Relaxed structures: Mn3Si

In Mn3Si, a fraction x of the Mn atoms was replaced by V. Every composition used one cell of 16 atoms with 12 of these sites, and the atoms and the lattice relaxed.

Mn3Si (Fm-3m), spin-polarized, relaxed in PBEsol (VASP) (doubtful):
{"group": "Fm-3m", "cell": {"a": 5.567}, "sites": [["Mn", "4a", 0, 0, 0], ["Mn", "8c", 0.25, 0.25, 0.25], ["Si", "4b", 0, 0, 0.5]]}

Mn2VSi (F-43m), spin-polarized, relaxed in r2SCAN (VASP) (doubtful):
{"group": "F-43m", "cell": {"a": 5.806}, "sites": [["Mn", "4a", 0, 0, 0], ["Mn", "4d", 0.25, 0.25, 0.75], ["Si", "4b", 0, 0, 0.5], ["V", "4c", 0.25, 0.25, 0.25]]}

Mn3V9Si4 (Pm-3m), spin-polarized, unstable to distortion according to a learned potential, relaxed in r2SCAN (VASP) (doubtful):
{"group": "Pm-3m", "cell": {"a": 5.851}, "sites": [["Mn", "3c", 0, 0.5, 0.5], ["Si", "1b", 0.5, 0.5, 0.5], ["Si", "3d", 0, 0, 0.5], ["V", "1a", 0, 0, 0], ["V", "8g", 0.2524, 0.2524, 0.2524]]}

V3Si (Fm-3m), relaxed in PBEsol (VASP):
{"group": "Fm-3m", "cell": {"a": 5.862}, "sites": [["Si", "4b", 0, 0, 0.5], ["V", "4a", 0, 0, 0], ["V", "8c", 0.25, 0.25, 0.25]]}

V3Si (Fm-3m), relaxed in r2SCAN (VASP):
{"group": "Fm-3m", "cell": {"a": 5.894}, "sites": [["Si", "4b", 0, 0, 0.5], ["V", "4a", 0, 0, 0], ["V", "8c", 0.25, 0.25, 0.25]]}
